Relaxed structures: BaTa2O6

In BaTa2O6, every O atom was replaced by S or Se. Each began in the structure of BaTa2O6, and the atoms and the lattice relaxed within its symmetry.

BaTa2O6 (P-31m), relaxed in TPSS (VASP):
{"group": "P-31m", "cell": {"a": 5.38, "c": 5.727}, "sites": [["Ba", "1a", 0, 0, 0], ["O", "6k", 0, 0.3913, 0.3037], ["Ta", "2d", "1/3", "2/3", 0.5]]}

BaTa2O6 (P-31m), relaxed in HSE12s (our DFT code):
{"group": "P-31m", "cell": {"a": 5.331, "c": 5.682}, "sites": [["Ba", "1a", 0, 0, 0], ["O", "6k", 0, 0.3943, 0.3055], ["Ta", "2d", "1/3", "2/3", 0.5]]}

BaTa2O6 (P-31m), relaxed in BLYP (SIESTA):
{"group": "P-31m", "cell": {"a": 5.443, "c": 5.829}, "sites": [["Ba", "1a", 0, 0, 0], ["O", "6k", 0, 0.3951, 0.3055], ["Ta", "2d", "1/3", "2/3", 0.5]]}

BaTa2S6 (P-31m), relaxed in PBEsol (VASP):
{"group": "P-31m", "cell": {"a": 6.374, "c": 6.477}, "sites": [["Ba", "1a", 0, 0, 0], ["S", "6k", 0, 0.411, 0.2717], ["Ta", "2d", "1/3", "2/3", 0.5]]}

BaTa2S6 (P-31m), relaxed in r2SCAN (our DFT code):
{"group": "P-31m", "cell": {"a": 6.41, "c": 6.721}, "sites": [["Ba", "1a", 0, 0, 0], ["S", "6k", 0, 0.3989, 0.2839], ["Ta", "2d", "1/3", "2/3", 0.5]]}

BaTa2S6 (P-31m), relaxed in LDA (our DFT code):
{"group": "P-31m", "cell": {"a": 6.332, "c": 6.302}, "sites": [["Ba", "1a", 0, 0, 0], ["S", "6k", 0, 0.4165, 0.2648], ["Ta", "2d", "1/3", "2/3", 0.5]]}

BaTa2S6 (P-31m), relaxed in TPSS (VASP):
{"group": "P-31m", "cell": {"a": 6.38, "c": 6.944}, "sites": [["Ba", "1a", 0, 0, 0], ["S", "6k", 0, 0.384, 0.2934], ["Ta", "2d", "1/3", "2/3", 0.5]]}

BaTa2S6 (P-31m), relaxed in HSE12s (our DFT code):
{"group": "P-31m", "cell": {"a": 6.391, "c": 6.728}, "sites": [["Ba", "1a", 0, 0, 0], ["S", "6k", 0, 0.4013, 0.2842], ["Ta", "2d", "1/3", "2/3", 0.5]]}

BaTa2S6 (P-31m), relaxed in BLYP (SIESTA):
{"group": "P-31m", "cell": {"a": 6.552, "c": 6.896}, "sites": [["Ba", "1a", 0, 0, 0], ["S", "6k", 0, 0.3992, 0.2878], ["Ta", "2d", "1/3", "2/3", 0.5]]}

BaTa2Se6 (P-31m), unstable to distortion according to a learned potential, relaxed in PBEsol (VASP):
{"group": "P-31m", "cell": {"a": 6.708, "c": 6.659}, "sites": [["Ba", "1a", 0, 0, 0], ["Se", "6k", 0, 0.4118, 0.2653], ["Ta", "2d", "1/3", "2/3", 0.5]]}

BaTa2Se6 (P-31m), unstable to distortion according to a learned potential, relaxed in r2SCAN (our DFT code):
{"group": "P-31m", "cell": {"a": 6.735, "c": 6.943}, "sites": [["Ba", "1a", 0, 0, 0], ["Se", "6k", 0, 0.3976, 0.2795], ["Ta", "2d", "1/3", "2/3", 0.5]]}

BaTa2Se6 (P-31m), unstable to distortion according to a learned potential, relaxed in LDA (our DFT code):
{"group": "P-31m", "cell": {"a": 6.654, "c": 6.501}, "sites": [["Ba", "1a", 0, 0, 0], ["Se", "6k", 0, 0.4145, 0.2602], ["Ta", "2d", "1/3", "2/3", 0.5]]}

BaTa2Se6 (P-31m), unstable to distortion according to a learned potential, relaxed in TPSS (VASP):
{"group": "P-31m", "cell": {"a": 6.65, "c": 7.338}, "sites": [["Ba", "1a", 0, 0, 0], ["Se", "6k", 0, 0.3728, 0.296], ["Ta", "2d", "1/3", "2/3", 0.5]]}

BaTa2Se6 (P-31m), unstable to distortion according to a learned potential, relaxed in HSE12s (our DFT code):
{"group": "P-31m", "cell": {"a": 6.722, "c": 6.944}, "sites": [["Ba", "1a", 0, 0, 0], ["Se", "6k", 0, 0.402, 0.279], ["Ta", "2d", "1/3", "2/3", 0.5]]}

BaTa2Se6 (P-31m), unstable to distortion according to a learned potential, relaxed in BLYP (SIESTA):
{"group": "P-31m", "cell": {"a": 6.887, "c": 7.185}, "sites": [["Ba", "1a", 0, 0, 0], ["Se", "6k", 0, 0.3898, 0.287], ["Ta", "2d", "1/3", "2/3", 0.5]]}
